Crystal record: In6PAs5 (P-4m2)

In6PAs5 was derived from Al6PAs5 (P-4m2; itself made from AlAs by substitution) by replacing Al by In.

We optimised the atoms and lattice with plane-wave r2SCAN in our DFT code, keeping the symmetry. We then ran the hybrid HSE06 (VASP) on the result.

Computing times, on virtual CPUs of a shared AMD EPYC server
Method | k-points | One run
r2SCAN (our DFT code) | 6×6×2 | 80 s on 1 CPU
r2SCAN+D3(BJ)-ATM (our DFT code) | 6×6×2 | 69 s on 1 CPU
SCAN+rVV10 (VASP) | 6×6×2 | not given
r2SCAN0 (our DFT code) | 4×4×1 | 78 s on 2 CPUs
HSE06 (VASP) | 4×4×1 | not given
One run is the wall time to compute the 12-atom cell from scratch, at fixed geometry with those k-points, plus any analysis of its bands, orbitals and charges, which differs between methods.

The formation energy's elemental references include orthorhombic P. For the thermal conductivity, force constants were fitted to randomly displaced supercells, with k-meshes of their own, for the phonons' Boltzmann equation with three-phonon, four-phonon and isotope scattering. The crystal is perfect, ordered and at its 0 K volume, and conduction and scattering by electrons are left out. With r2SCAN or PBEsol, half of about 90 measured crystals came within a fifth and nine in ten within a factor of 2, not counting the softest and most anharmonic, for which no value is given. Where a gap was too narrow for Born charges, long-range dipole forces are left out, which in tests changed a value by up to about 10%. A random alloy can conduct several times less than an ordered one, and tens of times less if its masses differ widely. A learned potential lacks long-range dipole forces, and is typically 10 to 25% from DFT.

Property | r2SCAN | HSE06
Band gap (eV) | 0.22 | 0.53
Formation energy (eV/atom) | −0.385 | n/a
Volume per atom (Å³) | 28.02 | n/a
Mean lattice thermal conductivity at 300 K (W/(m K)) | 22.5 | n/a

The r2SCAN gap is so narrow that the bands may be crossed or inverted. r2SCAN0 typically makes a semiconductor's gap 0.7 eV too wide. The hybrid r2SCAN0 in our DFT code disagrees on the band gap, giving 1.34 eV. PBEsol in our DFT code disagrees on the formation energy, giving −0.193 eV/atom.

At 0 K, r2SCAN finds no imaginary vibration at the zone centre.

The crystal is tetragonal, P-4m2 (No. 115), with a = 4.298 Å, c = 18.195 Å. Its sites are In 2g (0, 1/2, 0.0788), 2g (1/2, 0, 0.2471), 2g (0, 1/2, 0.4157); P 1b (1/2, 1/2, 0); As 2e (0, 0, 0.1629), 2f (1/2, 1/2, 0.3314), 1d (0, 0, 1/2).